Cubic Cr6Fe6B from first principles

The starting structure is that of W6Fe6C (Fd-3m), with W replaced by Cr, and C replaced by B.

VASP relaxed the atoms and the lattice in PBE, with PBE PAW potentials (B, Cr_pv, Fe_pv), a 520 eV cutoff, Gaussian smearing of 0.1 eV and 5×5×5 k-points along the computed cell's own vectors. The spins are collinear and spin–orbit coupling is left out, so no moment has an orbital part. An atom's moment is the part within a sphere round it, so the atoms' moments needn't add up to the cell's. In a test, such moments on V to Ni lay typically 0.2 to 0.4 μB from measured ordered moments.

Computing times, on virtual CPUs of a shared server
Method | k-points | Work | Runs | Total CPU time
PBE (VASP) | 5×5×5 | 1 cell of 26 atoms, relaxed | 2 | 1.8 h
A total includes any relaxation, mostly from another method's geometry, and further runs for band edges, spin states, other properties or references, whose cells and meshes can differ.

The PBE formation energy is against the pure elements, each relaxed by the same method, and has no fitted corrections. In a test on known compounds, such values lay typically 0.05 eV per atom from measured enthalpies, and over 0.18 in one case of ten.

Property | Method and value
Net spin moment of the 26-atom cell | PBE gives 7.43 μB
Formation energy | PBE gives 0.134 eV/atom
Volume | PBE gives 10.95 Å³ per atom

In PBE the state given has antiparallel spins that don't cancel, and no gap or one of under 0.1 eV. Its spins started with sizes of 3 μB on Cr and 3 μB on Fe. The crystal was relaxed from a start with parallel spins. No other order was tried, so the true one is left open. The relaxation kept the symmetry of the atoms and their starting spins. Any distortions of under 0.02 Å were then averaged out.

As the formation energy is positive, the crystal is unstable against its elements in this method.

The crystal is cubic, Fd-3m (No. 227, origin choice 1), with a = 10.442 Å. These and the sites are of the conventional cell, and the computed one has 26 atoms.

Element | Site | Position | Spin moment in PBE (μB)
B | 8a | 0, 0, 0 | 0.04
Cr | 48f | 0, 0, 0.1969 | −0.36
Fe | 32e | 0.0866, 0.0866, 0.4134 | 1.00
Fe | 16d | 0.1250, 0.1250, 0.6250 | 0.98